Tetragonal Rb2LiZrOF5 from first principles

This crystal was modelled from Rb2NaZrOF5 (I4mm) by replacing Na by Li.

The geometry is from r2SCAN (our DFT code, 500 eV cutoff) under symmetry constraints. Values from the hybrid HSE06 (VASP), PBEsol (our DFT code) and the machine-learned potential SevenNet-l3i5 follow a separate relaxation.

Computing times, on virtual CPUs of a shared AMD EPYC server
Method | k-points | One run
r2SCAN (our DFT code) | 5×5×5 | 38 s on 1 CPU
PBEsol (our DFT code) | 5×5×5 | 20 s on 1 CPU
r2SCAN+D3(BJ)-ATM (our DFT code) | 5×5×5 | 21 s on 1 CPU
HSE06 (VASP) | 3×3×3 | not given
SevenNet-l3i5 | n/a | under 1 s on 1 CPU
One run is the wall time to compute the 10-atom cell from scratch, at fixed geometry with those k-points, plus any analysis of its bands, orbitals and charges, which differs between methods. Semilocal runs correct the energies, forces and stresses of HSE06 (VASP) for a coarse k-mesh, and a single run's time leaves them out.

The HSE06 k-mesh is coarse, which can put its gap about 0.05 eV off.

The crystal is tetragonal (I4mm). Its primitive cell in POSCAR format:
Rb2LiZrOF5
1.0
-2.9312 2.9312 4.4407
2.9312 -2.9312 4.4407
2.9312 2.9312 -4.4407
O F Li Rb Zr
1 5 1 2 1
Direct
0.977 0.977 0
0.5226 0.5226 0
0.991 0.991 0.4979
0.991 0.4931 0
0.4931 0.4931 0.5021
0.4931 0.991 0
0.2021 0.2021 0
0.4988 0.9988 0.5
0.9988 0.4988 0.5
0.7653 0.7653 0

Li has 4 F at 2.11 and 1 O at 2.00 Å; Zr has 5 F at 2.07 to 2.16 and 1 O at 1.88 Å.

Property | Method and value
Band gap (eV) | r2SCAN gives 5.56, HSE06 gives 6.93, PBEsol gives 5.09
Formation energy (eV/atom) | r2SCAN gives −3.387, HSE06 gives −3.266, PBEsol gives −3.146, SevenNet-l3i5 gives −3.136
Volume per atom (Å³) | r2SCAN gives 15.26, HSE06 gives 15.70, PBEsol gives 15.22, SevenNet-l3i5 gives 16.34
Mean static permittivity | r2SCAN gives 8.4, PBEsol gives 9.4
Bulk modulus (GPa) | PBEsol gives 38, SevenNet-l3i5 gives 36
Mean electronic permittivity | r2SCAN gives 2.34, PBEsol gives 2.46

In r2SCAN the gap is direct; the valence edge is mainly O p; the conduction edge is mainly Zr d.

At 0 K, r2SCAN finds no imaginary vibration at the zone centre.